Sr2CaMgZn2N4 (Amm2)

This crystal was modelled from SrCaZnN2 (I4mm) by replacing 50% of the Ca by Mg in an ordered pattern.

We optimised the atoms and lattice with plane-wave HSE06 in our DFT code, keeping the symmetry. For comparison we relaxed it with r2SCAN (our DFT code) and the machine-learned potential PET-OMAD-S.

Computing times, on virtual CPUs of a shared AMD EPYC server
Method | k-points | One run
HSE06 (our DFT code) | 7×7×7 | 2.6 min on 8 CPUs
HSE06 (VASP) | 3×3×3 | not given
r2SCAN (our DFT code) | 7×7×7 | 2.3 min on 1 CPU
GLLB-SC (GPAW) | 7×7×7 | not given
LAK (VASP) | 7×7×7 | not given
mTASK (VASP) | 7×7×7 | not given
LC-ωPBE (VASP) | 4×4×4 | not given
PET-OMAD-S | n/a | under 1 s on 1 CPU
One run is the wall time to compute the 10-atom cell from scratch, at fixed geometry with those k-points, plus any analysis of its bands, orbitals and charges, which differs between methods. Semilocal runs correct the energies, forces and stresses of HSE06 (VASP) for a coarse k-mesh, and a single run's time leaves them out.

A machine-learned potential finds that this structure, once disturbed, distorts and gains at least 31 meV per atom.

The crystal is orthorhombic (Amm2). Its primitive cell in POSCAR format:
Sr2CaMgZn2N4
1.0
3.6809 3.6809 0
3.672 -3.672 0
-1.8405 -1.8405 -6.2697
N Mg Ca Zn Sr
4 1 1 2 2
Direct
0.4843 0 0.9685
0.9942 0.5 0.9883
0.1947 0 0.3894
0.7018 0.5 0.4036
0.1641 0.5 0.3281
0.6777 0 0.3554
0.3394 0 0.6787
0.8472 0.5 0.6943
0.0019 0 0.0039
0.5036 0.5 0.0073

Property | Method and value
Band gap (eV) | HSE06 gives 1.21, r2SCAN gives 0.71
Formation energy (eV/atom) | HSE06 gives −0.418, r2SCAN gives −0.601, PET-OMAD-S gives −0.563
Volume per atom (Å³) | HSE06 gives 16.95, r2SCAN gives 16.90, PET-OMAD-S gives 16.56
Harmonic-mean electron mass (m_e) | r2SCAN gives 0.292

In HSE06 the gap is indirect. LC-ωPBE typically makes a semiconductor's gap 4.5 eV too wide. The hybrid LC-ωPBE in the program VASP disagrees on the band gap, giving 6.04 eV. GLLB-SC in the program GPAW disagrees on the band gap, giving 1.79 eV.

At 0 K, PET-OMAD-S finds it unstable, with imaginary vibration at the zone centre (down to 208i cm⁻¹).